Relaxed structures: Ta4VPd

A uniaxial stress strained Ta4VPd along [100]. Positive strain is tensile. Indices refer to the conventional cell of the ordered crystal (Amm2). The atoms and the rest of the lattice relaxed, so that the only stress is the imposed one.

Ta4VPd (Amm2), relaxed in SOGGA (VASP):
{"group": "Amm2", "cell": {"a": 3.229, "b": 4.586, "c": 13.165}, "sites": [["Pd", "2b", 0.5, 0, 0.4995], ["Ta", "2a", 0, 0, 0.007], ["Ta", "2a", 0, 0, 0.3261], ["Ta", "2a", 0, 0, 0.6673], ["Ta", "2b", 0.5, 0, 0.8358], ["V", "2b", 0.5, 0, 0.1643]]}

Ta4VPd (Amm2), +1% uniaxial strain along [100], relaxed in r2SCAN (VASP):
{"group": "Amm2", "cell": {"a": 3.28, "b": 4.638, "c": 13.213}, "sites": [["Pd", "2b", 0.5, 0, 0.4996], ["Ta", "2a", 0, 0, 0.0072], ["Ta", "2a", 0, 0, 0.3253], ["Ta", "2a", 0, 0, 0.6677], ["Ta", "2b", 0.5, 0, 0.8357], ["V", "2b", 0.5, 0, 0.1644]]}

Ta4VPd (Amm2), +1% uniaxial strain along [100], relaxed in PBEsol (VASP):
{"group": "Amm2", "cell": {"a": 3.267, "b": 4.575, "c": 13.147}, "sites": [["Pd", "2b", 0.5, 0, 0.4996], ["Ta", "2a", 0, 0, 0.007], ["Ta", "2a", 0, 0, 0.326], ["Ta", "2a", 0, 0, 0.6674], ["Ta", "2b", 0.5, 0, 0.8358], ["V", "2b", 0.5, 0, 0.1641]]}

Ta4VPd (Amm2), +1% uniaxial strain along [100], relaxed in SOGGA (VASP):
{"group": "Amm2", "cell": {"a": 3.261, "b": 4.562, "c": 13.13}, "sites": [["Pd", "2b", 0.5, 0, 0.4996], ["Ta", "2a", 0, 0, 0.0069], ["Ta", "2a", 0, 0, 0.3263], ["Ta", "2a", 0, 0, 0.6672], ["Ta", "2b", 0.5, 0, 0.8358], ["V", "2b", 0.5, 0, 0.1641]]}

Ta4VPd (Amm2), +2% uniaxial strain along [100], relaxed in r2SCAN (VASP):
{"group": "Amm2", "cell": {"a": 3.313, "b": 4.618, "c": 13.171}, "sites": [["Pd", "2b", 0.5, 0, 0.4998], ["Ta", "2a", 0, 0, 0.0071], ["Ta", "2a", 0, 0, 0.3255], ["Ta", "2a", 0, 0, 0.6676], ["Ta", "2b", 0.5, 0, 0.8357], ["V", "2b", 0.5, 0, 0.1643]]}

Ta4VPd (Amm2), +2% uniaxial strain along [100], relaxed in PBEsol (VASP):
{"group": "Amm2", "cell": {"a": 3.299, "b": 4.551, "c": 13.114}, "sites": [["Pd", "2b", 0.5, 0, 0.4998], ["Ta", "2a", 0, 0, 0.0068], ["Ta", "2a", 0, 0, 0.3263], ["Ta", "2a", 0, 0, 0.6673], ["Ta", "2b", 0.5, 0, 0.8358], ["V", "2b", 0.5, 0, 0.1639]]}

Ta4VPd (Amm2), +2% uniaxial strain along [100], relaxed in SOGGA (VASP):
{"group": "Amm2", "cell": {"a": 3.294, "b": 4.539, "c": 13.095}, "sites": [["Pd", "2b", 0.5, 0, 0.4998], ["Ta", "2a", 0, 0, 0.0067], ["Ta", "2a", 0, 0, 0.3266], ["Ta", "2a", 0, 0, 0.6671], ["Ta", "2b", 0.5, 0, 0.8358], ["V", "2b", 0.5, 0, 0.1639]]}

Ta4VPd (Amm2), +3% uniaxial strain along [100], relaxed in r2SCAN (VASP):
{"group": "Amm2", "cell": {"a": 3.345, "b": 4.596, "c": 13.136}, "sites": [["Pd", "2b", 0.5, 0, 0.5], ["Ta", "2a", 0, 0, 0.0069], ["Ta", "2a", 0, 0, 0.3258], ["Ta", "2a", 0, 0, 0.6675], ["Ta", "2b", 0.5, 0, 0.8357], ["V", "2b", 0.5, 0, 0.1642]]}

Ta4VPd (Amm2), +3% uniaxial strain along [100], relaxed in PBEsol (VASP):
{"group": "Amm2", "cell": {"a": 3.331, "b": 4.53, "c": 13.078}, "sites": [["Pd", "2b", 0.5, 0, 0.5], ["Ta", "2a", 0, 0, 0.0066], ["Ta", "2a", 0, 0, 0.3266], ["Ta", "2a", 0, 0, 0.6672], ["Ta", "2b", 0.5, 0, 0.8358], ["V", "2b", 0.5, 0, 0.1637]]}

Ta4VPd (Amm2), +3% uniaxial strain along [100], relaxed in SOGGA (VASP):
{"group": "Amm2", "cell": {"a": 3.326, "b": 4.518, "c": 13.059}, "sites": [["Pd", "2b", 0.5, 0, 0.5], ["Ta", "2a", 0, 0, 0.0065], ["Ta", "2a", 0, 0, 0.3269], ["Ta", "2a", 0, 0, 0.667], ["Ta", "2b", 0.5, 0, 0.8358], ["V", "2b", 0.5, 0, 0.1638]]}

Ta4VPd (Amm2), +3% uniaxial strain along [100], other dimensions held, relaxed in r2SCAN (VASP):
{"group": "Amm2", "cell": {"a": 3.345, "b": 4.657, "c": 13.259}, "sites": [["Pd", "2b", 0.5, 0, 0.4999], ["Ta", "2a", 0, 0, 0.0071], ["Ta", "2a", 0, 0, 0.3253], ["Ta", "2a", 0, 0, 0.6678], ["Ta", "2b", 0.5, 0, 0.8355], ["V", "2b", 0.5, 0, 0.1644]]}

Ta4VPd (Amm2), +3% uniaxial strain along [100], other dimensions held, relaxed in PBEsol (VASP):
{"group": "Amm2", "cell": {"a": 3.331, "b": 4.598, "c": 13.183}, "sites": [["Pd", "2b", 0.5, 0, 0.4999], ["Ta", "2a", 0, 0, 0.0068], ["Ta", "2a", 0, 0, 0.3261], ["Ta", "2a", 0, 0, 0.6674], ["Ta", "2b", 0.5, 0, 0.8357], ["V", "2b", 0.5, 0, 0.1641]]}

Ta4VPd (Amm2), +3% uniaxial strain along [100], other dimensions held, relaxed in SOGGA (VASP):
{"group": "Amm2", "cell": {"a": 3.326, "b": 4.586, "c": 13.166}, "sites": [["Pd", "2b", 0.5, 0, 0.4999], ["Ta", "2a", 0, 0, 0.0067], ["Ta", "2a", 0, 0, 0.3265], ["Ta", "2a", 0, 0, 0.6672], ["Ta", "2b", 0.5, 0, 0.8357], ["V", "2b", 0.5, 0, 0.1641]]}
